Relaxed structures: Co3Pt2Cu3

The amount of Ir in Co3Pt2Cu3 was varied, by putting it in place of one Pt atom (next to 4 Co and 8 Cu) in cells of 32 and 16 atoms. In each cell the atoms and the lattice relaxed.

Co3Pt2Cu3 (P-4m2), spin-polarized, relaxed in PBE (VASP):
{"group": "P-4m2", "cell": {"a": 3.704, "c": 7.37}, "sites": [["Co", "1c", 0.5, 0.5, 0.5], ["Co", "2g", 0, 0.5, 0.2569], ["Cu", "1b", 0.5, 0.5, 0], ["Cu", "2g", 0, 0.5, 0.749], ["Pt", "1a", 0, 0, 0], ["Pt", "1d", 0, 0, 0.5]]}

Ir substituting for Pt (next to 4 Co and 8 Cu) in Co3Pt2Cu3 (P-4m2), 12.5% Ir, spin-polarized, relaxed in PBE (VASP):
{"group": "I-4m2", "cell": {"a": 7.409, "c": 14.707}, "sites": [["Co", "8h", 0.2499, 0.2501, 0.25], ["Co", "8i", 0, 0.2456, 0.1267], ["Co", "8i", 0, 0.2497, 0.6285], ["Cu", "8g", 0.2494, 0.2494, 0], ["Cu", "8i", 0, 0.2501, 0.8748], ["Cu", "8i", 0, 0.2508, 0.3746], ["Ir", "2a", 0, 0, 0], ["Pt", "2b", 0, 0, 0.5], ["Pt", "2c", 0, 0.5, 0.25], ["Pt", "2d", 0, 0.5, 0.75], ["Pt", "4e", 0, 0, 0.2504], ["Pt", "4f", 0, 0.5, 0.5]]}

Ir substituting for Pt (next to 4 Co and 8 Cu) in Co3Pt2Cu3 (P-4m2), 25% Ir, spin-polarized, relaxed in PBE (VASP):
{"group": "I-42m", "cell": {"a": 5.246, "c": 14.635}, "sites": [["Co", "4d", 0, 0.5, 0.25], ["Co", "8i", 0.2455, 0.2455, 0.1268], ["Cu", "4c", 0, 0.5, 0], ["Cu", "8i", 0.2499, 0.2499, 0.8749], ["Ir", "2a", 0, 0, 0], ["Pt", "2b", 0, 0, 0.5], ["Pt", "4e", 0, 0, 0.2511]]}
